Relaxed structures: Cs2AgBiCl6

The Ag and Bi atoms of Cs2AgBiCl6 were arranged in different patterns on the sites that they share. All patterns used one cell of 20 atoms with 4 of these sites, and the atoms and the lattice relaxed.

Cs2AgBiCl6 (I4/mmm), relaxed in PBEsol (GPAW):
{"group": "I4/mmm", "cell": {"a": 7.546, "c": 10.656}, "sites": [["Ag", "2b", 0, 0, 0.5], ["Bi", "2a", 0, 0, 0], ["Cl", "4e", 0, 0, 0.2527], ["Cl", "8h", 0.2476, 0.2476, 0.5], ["Cs", "4d", 0, 0.5, 0.25]]}

Cs2AgBiCl6 (P4/mmm), P4/mmm order with 67% unlike pairs, relaxed in PBEsol (GPAW):
{"group": "P4/mmm", "cell": {"a": 7.562, "c": 5.358}, "sites": [["Ag", "1a", 0, 0, 0], ["Bi", "1c", 0.5, 0.5, 0], ["Cl", "1b", 0, 0, 0.5], ["Cl", "1d", 0.5, 0.5, 0.5], ["Cl", "4j", 0.2504, 0.2504, 0], ["Cs", "2e", 0, 0.5, 0.5]]}

Cs2AgBiCl6 (P4/mmm), P4/mmm order with 33% unlike pairs, relaxed in PBEsol (GPAW):
{"group": "P4/mmm", "cell": {"a": 5.343, "c": 10.949}, "sites": [["Ag", "1b", 0, 0, 0.5], ["Bi", "1a", 0, 0, 0], ["Cl", "2e", 0, 0.5, 0.5], ["Cl", "2f", 0, 0.5, 0], ["Cl", "2g", 0, 0, 0.2435], ["Cs", "2h", 0.5, 0.5, 0.2979]]}
